Relaxed structures: Al2GaB3N3P3

Films of Al2GaB3N3P3 with (10-10) faces were cut to different thicknesses. Each has the bulk's composition, and bare surfaces. Indices refer to the conventional cell of the ordered crystal (P31m). On the hexagonal axes of the simpler crystal in which Ga and Al aren't told apart, (10-10) is of the type {11-20}. The in-plane lattice was held at the bulk's, and all atoms relaxed.

The (10-10) surface of Al2GaB3N3P3 (P31m), 4.8 Å film, relaxed in PBE (VASP):
12
Lattice="5.5148 0 0 0 5.357 0 0 0 16.2407" pbc="T T F"
P 5.446 2.203 6.314
N 1.787 4.377 6.617
Al 0.16 5.217 6.661
B 1.655 2.986 6.778
P 2.827 2.129 8.12
B 4.678 2.888 8.12
N 4.671 4.468 8.12
Ga 2.817 5.144 8.12
B 1.655 2.986 9.462
N 1.787 4.377 9.623
Al 0.16 5.217 9.58
P 5.446 2.203 9.926

The (10-10) surface of Al2GaB3N3P3 (P31m), 9.6 Å film, relaxed in PBE (VASP):
24
Lattice="5.5148 0 0 0 5.357 0 0 0 21.0167" pbc="T T F"
P 5.435 2.234 6.279
N 1.737 4.41 6.694
Al 0.132 5.285 6.718
B 1.619 3.009 6.81
B 4.638 2.907 8.049
P 2.799 2.167 8.101
N 4.641 4.49 8.113
Ga 2.794 5.185 8.119
P 0.024 2.114 9.672
B 1.866 2.883 9.736
Al 0.036 5.045 9.719
N 1.852 4.466 9.765
P 2.781 2.114 11.345
B 4.623 2.883 11.28
N 4.609 4.466 11.252
Al 2.793 5.045 11.297
P 0.042 2.167 12.915
N 1.884 4.49 12.903
Ga 0.037 5.185 12.898
B 1.881 2.907 12.968
B 4.377 3.009 14.206
N 4.495 4.41 14.323
Al 2.889 5.285 14.298
P 2.677 2.234 14.737

The (10-10) surface of Al2GaB3N3P3 (P31m), 14.3 Å film, relaxed in PBE (VASP):
36
Lattice="5.5148 0 0 0 5.357 0 0 0 25.7926" pbc="T T F"
P 5.42 2.255 6.279
N 1.723 4.432 6.697
Al 0.117 5.307 6.729
B 1.606 3.029 6.803
B 4.625 2.923 8.05
P 2.787 2.184 8.087
N 4.629 4.506 8.128
Ga 2.78 5.202 8.125
P 0.014 2.127 9.67
B 1.854 2.897 9.72
Al 0.025 5.058 9.734
N 1.842 4.48 9.771
P 2.782 2.113 11.3
B 4.618 2.883 11.288
N 4.602 4.479 11.283
Al 2.783 5.054 11.313
P 0.026 2.178 12.896
B 1.872 2.886 12.896
N 1.895 4.479 12.896
Ga 0.029 5.185 12.896
P 2.782 2.113 14.493
B 4.618 2.883 14.505
N 4.602 4.479 14.509
Al 2.783 5.054 14.48
N 1.842 4.48 16.022
P 0.014 2.127 16.123
B 1.854 2.897 16.073
Al 0.025 5.058 16.059
P 2.787 2.184 17.706
B 4.625 2.923 17.743
N 4.629 4.506 17.665
Ga 2.78 5.202 17.667
B 1.606 3.029 18.99
N 1.723 4.432 19.096
Al 0.117 5.307 19.063
P 5.42 2.255 19.514
